PbAlSiH (P3m1)

PbAlSiH was modelled from BaAlSiH (P3m1) by replacing Ba by Pb.

How was it computed?
Our DFT code relaxed the cell in rVV10, with our DFT code's soft PAW datasets, plane waves to 420 eV, Gaussian smearing of 0.1 eV. That geometry also served for all-electron LDA (FLEUR). A copy was also relaxed with r2SCAN+rVV10 (VASP) and optB88-vdW (VASP).

Computing times, on virtual CPUs of a shared Intel Xeon (Granite Rapids) server
Method | k-points | One run
rVV10 (our DFT code) | 10×10×7 | 9.3 s on 1 CPU
optB88-vdW (VASP) | 10×10×7 | not given
LDA (FLEUR) | 10×10×7 | not given
r2SCAN+rVV10 (VASP) | 10×10×7 | not given
HSEsol (VASP) | 6×6×4 | not given
One run is the wall time to compute the 4-atom cell from scratch, at fixed geometry with those k-points, plus any analysis of its bands, orbitals and charges, which differs between methods.

The density of states is a broadened average over interpolated bands, and can be 20% or more from the value at the Fermi level itself. The Fermi velocity is from interpolated bands, which at times puts it 10 to 20% too low. The geometry comes from the rVV10 functional, which tends to make lattice constants too large, by up to about 3%.

Where are the atoms?
The crystal is trigonal (P3m1). Its primitive cell in extended XYZ format, in Å:
4
Lattice="2.095 -3.6286 0 2.095 3.6286 0 0 0 5.1529" pbc="T T T"
H 2.095 -1.21 0.657
Al 2.095 -1.21 2.352
Si 2.095 1.21 3.058
Pb 0 0 4.974

What does the calculation predict?
Formation energy (eV/atom): rVV10 gives 0.229, optB88-vdW gives 0.187
Volume per atom (Å³): rVV10 gives 19.59, r2SCAN+rVV10 gives 18.55, optB88-vdW gives 19.09
Density of states at E_F (states/eV per atom): rVV10 gives 0.13, r2SCAN+rVV10 gives 0.09, optB88-vdW gives 0.11, LDA gives 0.15
Highest phonon at Γ (cm⁻¹): rVV10 gives 1344, optB88-vdW gives 1349
Mean Fermi velocity (10⁵ m/s): LDA gives 5.9

It has no band gap in rVV10, and the states at the Fermi level are mainly Pb p and Si p.

What is known of its stability?
At 0 K, rVV10 finds it unstable, with imaginary vibration at the zone centre (down to 53i cm⁻¹). In rVV10 it is unstable against its elements.